Relaxed structures: GeBi3SbTe7

One point defect at a time was put into GeBi3SbTe7: Te vacancy (site 7 of 7); Sb interstitial; O interstitial. The perfect cell has 36 atoms. Its lattice was held, and the atoms relaxed.

A neutral Te vacancy (site 7 of 7) in GeBi3SbTe7 (P3m1), 36-atom cell, relaxed in rVV10:
{"group": "P31m", "cell": {"a": 7.687, "c": 24.168}, "sites": [["Bi", "1a", 0, 0, 0.1554], ["Bi", "1a", 0, 0, 0.4203], ["Bi", "2b", "1/3", "2/3", 0.1542], ["Bi", "2b", "1/3", "2/3", 0.4157], ["Bi", "3c", 0, 0.6939, 0.591], ["Ge", "3c", 0, 0.3395, 0.9956], ["Sb", "3c", 0, 0.67, 0.8407], ["Te", "1a", 0, 0, 0.9248], ["Te", "2b", "1/3", "2/3", 0.6592], ["Te", "2b", "1/3", "2/3", 0.9265], ["Te", "3c", 0, 0.3283, 0.7709], ["Te", "3c", 0, 0.3332, 0.2283], ["Te", "3c", 0, 0.3408, 0.5049], ["Te", "3c", 0, 0.6658, 0.0672], ["Te", "3c", 0, 0.6683, 0.3438]]}
